Relaxed structures: TiTa2NbSi8

In TiTa2NbSi8, every Ta atom was replaced by V, Zr or Hf. Each began in the structure of TiTa2NbSi8, and the atoms and the lattice relaxed within its symmetry.

TiTa2NbSi8 (Pmm2), relaxed in PBE (VASP):
{"group": "Pmm2", "cell": {"a": 3.559, "b": 3.584, "c": 14.048}, "sites": [["Nb", "1c", 0.5, 0, 0.3946], ["Si", "1a", 0, 0, 0.2522], ["Si", "1a", 0, 0, 0.5644], ["Si", "1b", 0, 0.5, 0.4487], ["Si", "1b", 0, 0.5, 0.7443], ["Si", "1c", 0.5, 0, 0.0568], ["Si", "1c", 0.5, 0, 0.7439], ["Si", "1d", 0.5, 0.5, 0.2529], ["Si", "1d", 0.5, 0.5, 0.9395], ["Ta", "1a", 0, 0, 0.8873], ["Ta", "1b", 0, 0.5, 0.1111], ["Ti", "1d", 0.5, 0.5, 0.6045]]}

TiTa2NbSi8 (Pmm2), relaxed in PW91 (GPAW):
{"group": "Pmm2", "cell": {"a": 3.564, "b": 3.586, "c": 14.127}, "sites": [["Nb", "1c", 0.5, 0, 0.394], ["Si", "1a", 0, 0, 0.2521], ["Si", "1a", 0, 0, 0.5635], ["Si", "1b", 0, 0.5, 0.4485], ["Si", "1b", 0, 0.5, 0.7446], ["Si", "1c", 0.5, 0, 0.0568], ["Si", "1c", 0.5, 0, 0.7443], ["Si", "1d", 0.5, 0.5, 0.2528], ["Si", "1d", 0.5, 0.5, 0.9399], ["Ta", "1a", 0, 0, 0.8871], ["Ta", "1b", 0, 0.5, 0.1115], ["Ti", "1d", 0.5, 0.5, 0.605]]}

TiV2NbSi8 (Pmm2), relaxed in PBE (VASP):
{"group": "Pmm2", "cell": {"a": 3.488, "b": 3.571, "c": 13.42}, "sites": [["Nb", "1c", 0.5, 0, 0.3876], ["Si", "1a", 0, 0, 0.2362], ["Si", "1a", 0, 0, 0.5667], ["Si", "1b", 0, 0.5, 0.4465], ["Si", "1b", 0, 0.5, 0.7592], ["Si", "1c", 0.5, 0, 0.0587], ["Si", "1c", 0.5, 0, 0.7571], ["Si", "1d", 0.5, 0.5, 0.2394], ["Si", "1d", 0.5, 0.5, 0.9383], ["Ti", "1d", 0.5, 0.5, 0.6115], ["V", "1a", 0, 0, 0.8992], ["V", "1b", 0, 0.5, 0.0998]]}

TiZr2NbSi8 (Pmm2), relaxed in PBE (VASP):
{"group": "Pmm2", "cell": {"a": 3.623, "b": 3.644, "c": 14.298}, "sites": [["Nb", "1c", 0.5, 0, 0.4011], ["Si", "1a", 0, 0, 0.2592], ["Si", "1a", 0, 0, 0.5628], ["Si", "1b", 0, 0.5, 0.449], ["Si", "1b", 0, 0.5, 0.7374], ["Si", "1c", 0.5, 0, 0.0528], ["Si", "1c", 0.5, 0, 0.7371], ["Si", "1d", 0.5, 0.5, 0.2599], ["Si", "1d", 0.5, 0.5, 0.9444], ["Ti", "1d", 0.5, 0.5, 0.5981], ["Zr", "1a", 0, 0, 0.887], ["Zr", "1b", 0, 0.5, 0.1111]]}

TiHf2NbSi8 (Pmm2), relaxed in PBE (VASP):
{"group": "Pmm2", "cell": {"a": 3.614, "b": 3.633, "c": 14.195}, "sites": [["Hf", "1a", 0, 0, 0.8885], ["Hf", "1b", 0, 0.5, 0.1097], ["Nb", "1c", 0.5, 0, 0.3996], ["Si", "1a", 0, 0, 0.2568], ["Si", "1a", 0, 0, 0.5631], ["Si", "1b", 0, 0.5, 0.4487], ["Si", "1b", 0, 0.5, 0.7396], ["Si", "1c", 0.5, 0, 0.0539], ["Si", "1c", 0.5, 0, 0.7394], ["Si", "1d", 0.5, 0.5, 0.2576], ["Si", "1d", 0.5, 0.5, 0.9432], ["Ti", "1d", 0.5, 0.5, 0.5997]]}

TiHf2NbSi8 (Pmm2), relaxed in PW91 (GPAW):
{"group": "Pmm2", "cell": {"a": 3.622, "b": 3.634, "c": 14.282}, "sites": [["Hf", "1a", 0, 0, 0.8883], ["Hf", "1b", 0, 0.5, 0.1102], ["Nb", "1c", 0.5, 0, 0.399], ["Si", "1a", 0, 0, 0.2571], ["Si", "1a", 0, 0, 0.5623], ["Si", "1b", 0, 0.5, 0.4487], ["Si", "1b", 0, 0.5, 0.7396], ["Si", "1c", 0.5, 0, 0.0538], ["Si", "1c", 0.5, 0, 0.7397], ["Si", "1d", 0.5, 0.5, 0.2576], ["Si", "1d", 0.5, 0.5, 0.9436], ["Ti", "1d", 0.5, 0.5, 0.6002]]}

TiHf2NbSi8 (Pmm2), held on the lattice of TiTa2NbSi8, relaxed in r2SCAN (VASP):
{"group": "Pmm2", "cell": {"a": 3.537, "b": 3.567, "c": 14.017}, "sites": [["Hf", "1a", 0, 0, 0.8884], ["Hf", "1b", 0, 0.5, 0.1094], ["Nb", "1c", 0.5, 0, 0.4], ["Si", "1a", 0, 0, 0.2565], ["Si", "1a", 0, 0, 0.5635], ["Si", "1b", 0, 0.5, 0.4498], ["Si", "1b", 0, 0.5, 0.7396], ["Si", "1c", 0.5, 0, 0.053], ["Si", "1c", 0.5, 0, 0.7392], ["Si", "1d", 0.5, 0.5, 0.2574], ["Si", "1d", 0.5, 0.5, 0.9438], ["Ti", "1d", 0.5, 0.5, 0.5995]]}

TiHf2NbSi8 (Pmm2), held on the lattice of TiTa2NbSi8, relaxed in PBE (VASP):
{"group": "Pmm2", "cell": {"a": 3.559, "b": 3.584, "c": 14.046}, "sites": [["Hf", "1a", 0, 0, 0.8885], ["Hf", "1b", 0, 0.5, 0.1093], ["Nb", "1c", 0.5, 0, 0.4001], ["Si", "1a", 0, 0, 0.2567], ["Si", "1a", 0, 0, 0.5643], ["Si", "1b", 0, 0.5, 0.449], ["Si", "1b", 0, 0.5, 0.7395], ["Si", "1c", 0.5, 0, 0.0539], ["Si", "1c", 0.5, 0, 0.7391], ["Si", "1d", 0.5, 0.5, 0.2576], ["Si", "1d", 0.5, 0.5, 0.9428], ["Ti", "1d", 0.5, 0.5, 0.5993]]}
